Crystal record: Na6CdSn2 (C2/m)

Na6CdSn2 was built from Na6ZnSn2 (C2/m) by replacing Zn by Cd.

Structure relaxed by r2SCAN in the program VASP. Also run on that structure: revTPSS (VASP). Relaxed separately: PBEsol (GPAW) and the machine-learned potential MACE-MPA-0.

Computing times, on virtual CPUs of a shared Intel Xeon server
Method | k-points | One run
r2SCAN (VASP) | 7×7×4 | not given
PBEsol (GPAW) | 7×7×4 | 1.8 min on 6 CPUs
revTPSS (VASP) | 7×7×4 | not given
MACE-MPA-0 | n/a | under 1 s on 1 CPU
One run is the wall time to compute the 9-atom cell from scratch, at fixed geometry with those k-points, plus any analysis of its bands, orbitals and charges, which differs between methods.

The density of states is a broadened average over interpolated bands, and can be 20% or more from the value at the Fermi level itself.

data_Na6CdSn2
_symmetry_space_group_name_H-M 'C2/m'
_symmetry_Int_Tables_number 12
_cell_length_a 10.254
_cell_length_b 5.458
_cell_length_c 9.35
_cell_angle_alpha 90
_cell_angle_beta 96.63
_cell_angle_gamma 90
loop_
_atom_site_label
_atom_site_fract_x
_atom_site_fract_y
_atom_site_fract_z
Na1 0.4779 0 0.2805
Na2 0.1719 0 0.5972
Na3 0.7007 0 0.0648
Cd1 0 0 0
Sn1 0.1575 0 0.2576

Method | Formation energy (eV/atom) | Volume per atom (Å³) | Bulk modulus (GPa) | Density of states at E_F (states/eV per atom)
r2SCAN | −0.240 | 28.88 | n/a | 0.08
PBEsol | −0.174 | 28.45 | n/a | 0.15
MACE-MPA-0 | −0.176 | 29.64 | 17 | n/a
revTPSS | n/a | n/a | n/a | 0.14

It has no band gap in r2SCAN, and the states at the Fermi level are mainly Sn p. Local-orbital PBEsol in the program CP2K has no result, as its relaxation didn't settle in 14 steps.

At 0 K, MACE-MPA-0 finds no imaginary vibration in a supercell of 36 atoms.